Relaxed structures: Ta2WMoS8

One point defect at a time was put into Ta2WMoS8: Mo-on-Ta antisite (site 1 of 2); W-on-Ta antisite (site 1 of 2); S-on-W antisite. The perfect cell has 48 atoms. Its lattice was held, and the atoms relaxed.

A neutral Mo-on-Ta antisite (site 1 of 2) in Ta2WMoS8 (P3m1), 48-atom cell, relaxed in r2SCAN+D3(BJ):
{"group": "P3m1", "cell": {"a": 6.492, "c": 24.59}, "sites": [["Mo", "1a", 0, 0, 0.8761], ["Mo", "1c", "2/3", "1/3", 0.1251], ["Mo", "3d", 0.1667, 0.3333, 0.1251], ["S", "1a", 0, 0, 0.0629], ["S", "1a", 0, 0, 0.1872], ["S", "1a", 0, 0, 0.5606], ["S", "1a", 0, 0, 0.6891], ["S", "1c", "2/3", "1/3", 0.3117], ["S", "1c", "2/3", "1/3", 0.4364], ["S", "1c", "2/3", "1/3", 0.8113], ["S", "1c", "2/3", "1/3", 0.9408], ["S", "3d", 0, 0.5, 0.1873], ["S", "3d", 0.0003, 0.5001, 0.5608], ["S", "3d", 0.0003, 0.5002, 0.6888], ["S", "3d", 0.1656, 0.3313, 0.813], ["S", "3d", 0.1657, 0.3315, 0.939], ["S", "3d", 0.1667, 0.3333, 0.3117], ["S", "3d", 0.1667, 0.3333, 0.4364], ["S", "3d", 0.5, 0, 0.0629], ["Ta", "1c", "2/3", "1/3", 0.6249], ["Ta", "3d", 0.1661, 0.3323, 0.6249], ["Ta", "3d", 0.5025, 0.005, 0.876], ["W", "1a", 0, 0, 0.374], ["W", "3d", 0.5, 0, 0.374]]}

A neutral Mo-on-Ta antisite (site 1 of 2) in Ta2WMoS8 (P3m1), 48-atom cell, relaxed in rVV10:
{"group": "P3m1", "cell": {"a": 6.581, "c": 24.738}, "sites": [["Mo", "1a", 0, 0, 0.8761], ["Mo", "1c", "2/3", "1/3", 0.1252], ["Mo", "3d", 0.1667, 0.3333, 0.1252], ["S", "1a", 0, 0, 0.0624], ["S", "1a", 0, 0, 0.1879], ["S", "1a", 0, 0, 0.56], ["S", "1a", 0, 0, 0.6894], ["S", "1c", "2/3", "1/3", 0.3111], ["S", "1c", "2/3", "1/3", 0.437], ["S", "1c", "2/3", "1/3", 0.811], ["S", "1c", "2/3", "1/3", 0.9411], ["S", "3d", 0, 0.5, 0.1879], ["S", "3d", 0.0001, 0.5, 0.5601], ["S", "3d", 0.0001, 0.5, 0.6893], ["S", "3d", 0.1655, 0.3309, 0.8124], ["S", "3d", 0.1656, 0.3311, 0.9397], ["S", "3d", 0.1667, 0.3333, 0.3111], ["S", "3d", 0.1667, 0.3333, 0.437], ["S", "3d", 0.5, 0, 0.0624], ["Ta", "1c", "2/3", "1/3", 0.6248], ["Ta", "3d", 0.1665, 0.3331, 0.6248], ["Ta", "3d", 0.5017, 0.0033, 0.876], ["W", "1a", 0, 0, 0.374], ["W", "3d", 0.5, 0, 0.374]]}

A neutral W-on-Ta antisite (site 1 of 2) in Ta2WMoS8 (P3m1), 48-atom cell, relaxed in r2SCAN+D3(BJ):
{"group": "P3m1", "cell": {"a": 6.492, "c": 24.59}, "sites": [["Mo", "1c", "2/3", "1/3", 0.1252], ["Mo", "3d", 0.1667, 0.3333, 0.1252], ["S", "1a", 0, 0, 0.063], ["S", "1a", 0, 0, 0.1874], ["S", "1a", 0, 0, 0.5605], ["S", "1a", 0, 0, 0.6889], ["S", "1c", "2/3", "1/3", 0.3117], ["S", "1c", "2/3", "1/3", 0.4364], ["S", "1c", "2/3", "1/3", 0.8108], ["S", "1c", "2/3", "1/3", 0.9413], ["S", "3d", 0, 0.5, 0.1874], ["S", "3d", 0, 0.5, 0.063], ["S", "3d", 0.0001, 0.5001, 0.5607], ["S", "3d", 0.0002, 0.5001, 0.6887], ["S", "3d", 0.1654, 0.3307, 0.8131], ["S", "3d", 0.1654, 0.3308, 0.9389], ["S", "3d", 0.1667, 0.3333, 0.3117], ["S", "3d", 0.1667, 0.3333, 0.4364], ["Ta", "1c", "2/3", "1/3", 0.6248], ["Ta", "3d", 0.1664, 0.3328, 0.6248], ["Ta", "3d", 0.5039, 0.0077, 0.876], ["W", "1a", 0, 0, 0.374], ["W", "1a", 0, 0, 0.876], ["W", "3d", 0.5, 0, 0.374]]}

A neutral W-on-Ta antisite (site 1 of 2) in Ta2WMoS8 (P3m1), 48-atom cell, relaxed in rVV10:
{"group": "P3m1", "cell": {"a": 6.581, "c": 24.738}, "sites": [["Mo", "1c", "2/3", "1/3", 0.1253], ["Mo", "3d", 0.1667, 0.3333, 0.1253], ["S", "1a", 0, 0, 0.0625], ["S", "1a", 0, 0, 0.188], ["S", "1a", 0, 0, 0.5599], ["S", "1a", 0, 0, 0.6893], ["S", "1c", "2/3", "1/3", 0.3111], ["S", "1c", "2/3", "1/3", 0.437], ["S", "1c", "2/3", "1/3", 0.8105], ["S", "1c", "2/3", "1/3", 0.9416], ["S", "3d", 0, 0.5, 0.188], ["S", "3d", 0, 0.5, 0.0626], ["S", "3d", 0.0001, 0.5, 0.56], ["S", "3d", 0.0001, 0.5001, 0.6892], ["S", "3d", 0.1652, 0.3304, 0.8125], ["S", "3d", 0.1653, 0.3306, 0.9397], ["S", "3d", "1/6", 0.3333, 0.437], ["S", "3d", 0.1667, 0.3333, 0.3111], ["Ta", "1c", "2/3", "1/3", 0.6247], ["Ta", "3d", 0.1666, 0.3332, 0.6247], ["Ta", "3d", 0.503, 0.0061, 0.876], ["W", "1a", 0, 0, 0.374], ["W", "1a", 0, 0, 0.8761], ["W", "3d", 0, 0.5, 0.374]]}

A neutral S-on-W antisite in Ta2WMoS8 (P3m1), 48-atom cell, relaxed in r2SCAN+D3(BJ):
{"group": "P3m1", "cell": {"a": 6.492, "c": 24.59}, "sites": [["Mo", "1c", "2/3", "1/3", 0.1259], ["Mo", "3d", 0.1666, 0.3333, 0.1257], ["S", "1a", 0, 0, 0.0634], ["S", "1a", 0, 0, 0.1878], ["S", "1a", 0, 0, 0.4056], ["S", "1a", 0, 0, 0.5611], ["S", "1a", 0, 0, 0.6864], ["S", "1c", "2/3", "1/3", 0.3088], ["S", "1c", "2/3", "1/3", 0.4302], ["S", "1c", "2/3", "1/3", 0.8116], ["S", "1c", "2/3", "1/3", 0.9398], ["S", "3d", 0.0008, 0.5004, 0.1879], ["S", "3d", 0.1667, 0.3334, 0.8117], ["S", "3d", 0.1667, 0.3334, 0.9397], ["S", "3d", 0.1675, 0.335, 0.3102], ["S", "3d", 0.1758, 0.3517, 0.4378], ["S", "3d", 0.5002, 0.0003, 0.0636], ["S", "3d", 0.5009, 0.0018, 0.6884], ["S", "3d", 0.5012, 0.0024, 0.5595], ["Ta", "1a", 0, 0, 0.8756], ["Ta", "1c", "2/3", "1/3", 0.6243], ["Ta", "3d", 0.1708, 0.3415, 0.624], ["Ta", "3d", 0.5002, 0.0003, 0.8756], ["W", "3d", 0.0083, 0.5041, 0.369]]}

A neutral S-on-W antisite in Ta2WMoS8 (P3m1), 48-atom cell, relaxed in rVV10:
{"group": "P3m1", "cell": {"a": 6.581, "c": 24.738}, "sites": [["Mo", "1c", "2/3", "1/3", 0.1253], ["Mo", "3d", 0.1666, 0.3333, 0.1252], ["S", "1a", 0, 0, 0.0623], ["S", "1a", 0, 0, 0.1878], ["S", "1a", 0, 0, 0.4084], ["S", "1a", 0, 0, 0.5598], ["S", "1a", 0, 0, 0.6884], ["S", "1c", "2/3", "1/3", 0.3079], ["S", "1c", "2/3", "1/3", 0.4304], ["S", "1c", "2/3", "1/3", 0.8112], ["S", "1c", "2/3", "1/3", 0.9404], ["S", "3d", 0.0007, 0.5003, 0.1879], ["S", "3d", 0.1667, 0.3333, 0.8112], ["S", "3d", 0.1667, 0.3334, 0.9404], ["S", "3d", 0.1674, 0.3349, 0.3092], ["S", "3d", 0.179, 0.3581, 0.4389], ["S", "3d", 0.5001, 0.0001, 0.689], ["S", "3d", 0.5001, 0.0002, 0.0624], ["S", "3d", 0.5006, 0.0011, 0.5596], ["Ta", "1a", 0, 0, 0.8757], ["Ta", "1c", "2/3", "1/3", 0.6247], ["Ta", "3d", 0.1676, 0.3353, 0.6244], ["Ta", "3d", 0.5, 0, 0.8757], ["W", "3d", 0.0095, 0.5047, 0.3687]]}
